Relaxed structures: Hf2Pt9Ga

One point defect at a time was put into Hf2Pt9Ga: Pt-on-Hf antisite; Pt vacancy (site 1 of 4). The perfect cell has 24 atoms. Its lattice was held, and the atoms relaxed.

Hf2Pt9Ga (P4/mmm), relaxed in r2SCAN+SOC:
{"group": "P4/mmm", "cell": {"a": 3.98, "c": 11.877}, "sites": [["Ga", "1a", 0, 0, 0], ["Hf", "2g", 0, 0, 0.329], ["Pt", "1c", 0.5, 0.5, 0], ["Pt", "2e", 0, 0.5, 0.5], ["Pt", "2h", 0.5, 0.5, 0.3315], ["Pt", "4i", 0, 0.5, 0.1637]]}

A neutral Pt-on-Hf antisite in Hf2Pt9Ga (P4/mmm), 24-atom cell, relaxed in r2SCAN:
{"group": "I4mm", "cell": {"a": 5.631, "c": 23.787}, "sites": [["Ga", "2a", 0, 0, 0.0003], ["Ga", "2a", 0, 0, 0.4936], ["Hf", "2a", 0, 0, 0.1671], ["Hf", "2a", 0, 0, 0.3359], ["Hf", "2a", 0, 0, 0.6645], ["Pt", "2a", 0, 0, 0.8357], ["Pt", "4b", 0, 0.5, 0.0007], ["Pt", "4b", 0, 0.5, 0.1656], ["Pt", "4b", 0, 0.5, 0.3345], ["Pt", "8c", 0.249, 0.249, 0.5818], ["Pt", "8c", 0.2495, 0.2495, 0.4189], ["Pt", "8c", 0.2498, 0.2498, 0.7497]]}

A neutral Pt-on-Hf antisite in Hf2Pt9Ga (P4/mmm), 24-atom cell, relaxed in PBEsol:
{"group": "I4mm", "cell": {"a": 5.603, "c": 23.661}, "sites": [["Ga", "2a", 0, 0, 0.0001], ["Ga", "2a", 0, 0, 0.4946], ["Hf", "2a", 0, 0, 0.1671], ["Hf", "2a", 0, 0, 0.3356], ["Hf", "2a", 0, 0, 0.6647], ["Pt", "2a", 0, 0, 0.8357], ["Pt", "4b", 0, 0.5, 0.0005], ["Pt", "4b", 0, 0.5, 0.1657], ["Pt", "4b", 0, 0.5, 0.3344], ["Pt", "8c", 0.2492, 0.2492, 0.5818], ["Pt", "8c", 0.2495, 0.2495, 0.4186], ["Pt", "8c", 0.2496, 0.2496, 0.7498]]}

A neutral Pt-on-Hf antisite in Hf2Pt9Ga (P4/mmm), 24-atom cell, relaxed in r2SCAN+SOC:
{"group": "I4mm", "cell": {"a": 5.628, "c": 23.753}, "sites": [["Ga", "2a", 0, 0, 0.0005], ["Ga", "2a", 0, 0, 0.4943], ["Hf", "2a", 0, 0, 0.1669], ["Hf", "2a", 0, 0, 0.3358], ["Hf", "2a", 0, 0, 0.6644], ["Pt", "2a", 0, 0, 0.8357], ["Pt", "4b", 0, 0.5, 0.0005], ["Pt", "4b", 0, 0.5, 0.1657], ["Pt", "4b", 0, 0.5, 0.3344], ["Pt", "8c", 0.2492, 0.2492, 0.5818], ["Pt", "8c", 0.2497, 0.2497, 0.7498], ["Pt", "8c", 0.2497, 0.2497, 0.4188]]}

A neutral Pt vacancy (site 1 of 4) in Hf2Pt9Ga (P4/mmm), 24-atom cell, relaxed in r2SCAN:
{"group": "I4/mmm", "cell": {"a": 5.631, "c": 23.787}, "sites": [["Ga", "4c", 0, 0.5, 0], ["Hf", "8g", 0, 0.5, 0.163], ["Pt", "2a", 0, 0, 0], ["Pt", "4e", 0, 0, 0.1657], ["Pt", "4e", 0, 0, 0.3366], ["Pt", "8f", 0.25, 0.25, 0.25], ["Pt", "16m", 0.2486, 0.2486, 0.4208]]}

A neutral Pt vacancy (site 1 of 4) in Hf2Pt9Ga (P4/mmm), 24-atom cell, relaxed in PBEsol:
{"group": "I4/mmm", "cell": {"a": 5.603, "c": 23.661}, "sites": [["Ga", "4c", 0, 0.5, 0], ["Hf", "8g", 0, 0.5, 0.1632], ["Pt", "2a", 0, 0, 0], ["Pt", "4e", 0, 0, 0.1657], ["Pt", "4e", 0, 0, 0.3365], ["Pt", "8f", 0.25, 0.25, 0.25], ["Pt", "16m", 0.2487, 0.2487, 0.4206]]}

A neutral Pt vacancy (site 1 of 4) in Hf2Pt9Ga (P4/mmm), 24-atom cell, relaxed in r2SCAN+SOC:
{"group": "I4/mmm", "cell": {"a": 5.628, "c": 23.753}, "sites": [["Ga", "4c", 0, 0.5, 0], ["Hf", "8g", 0, 0.5, 0.1631], ["Pt", "2a", 0, 0, 0], ["Pt", "4e", 0, 0, 0.1657], ["Pt", "4e", 0, 0, 0.3366], ["Pt", "8f", 0.25, 0.25, 0.25], ["Pt", "16m", 0.2486, 0.2486, 0.4208]]}
